SnNbO3 (Pm-3m)

SnNbO3 was built from PbTiO3 (I4/m) by relaxing it anew from a structure of space group Pm-3m, then replacing Ti by Zr, then replacing Pb by Sn, then replacing Zr by Nb.

Method
We optimised the atoms and lattice with plane-wave PBEsol in VASP, keeping the symmetry. For comparison we relaxed it with the machine-learned potential MACE-MPA-0.

Computing times, on virtual CPUs of a shared server
Method | k-points | One run
PBEsol (VASP) | 9×9×9 | 25 s on 1 CPU
LAK (VASP) | 9×9×9 | 2.2 min on 1 CPU
MACE-MPA-0 | n/a | under 1 s on 1 CPU
One run is the wall time to compute the 5-atom cell from scratch, at fixed geometry with those k-points, plus any analysis of its bands, orbitals and charges, which differs between methods.

A machine-learned potential finds that this structure, once disturbed, distorts and gains at least 38 meV per atom. PBEsol: This metal's shear constants change too much with the k-mesh or smearing to give. The density of states is a broadened average over interpolated bands, and can be 20% or more from the value at the Fermi level itself.

Properties
Property | Method and value
Formation energy (eV/atom) | PBEsol gives −2.019, MACE-MPA-0 gives −1.970
Volume per atom (Å³) | PBEsol gives 13.01, MACE-MPA-0 gives 13.97
Bulk modulus (GPa) | PBEsol gives 197, MACE-MPA-0 gives 191
Density of states at E_F (states/eV per atom) | PBEsol gives 0.40
Highest phonon at Γ (cm⁻¹) | PBEsol gives 558, MACE-MPA-0 gives 377

It has no band gap in PBEsol, and the states at the Fermi level are mainly Nb d and Sn p.

Stability
At 0 K, PBEsol finds it unstable, with imaginary vibration at the zone centre (down to 79i cm⁻¹).

Structure
{"space_group": "Pm-3m (No. 221)", "abc_angstrom": [4.022, 4.022, 4.022], "angles": [90, 90, 90], "sites": [["O", "3c", 0, 0.5, 0.5], ["Nb", "1b", 0.5, 0.5, 0.5], ["Sn", "1a", 0, 0, 0]]}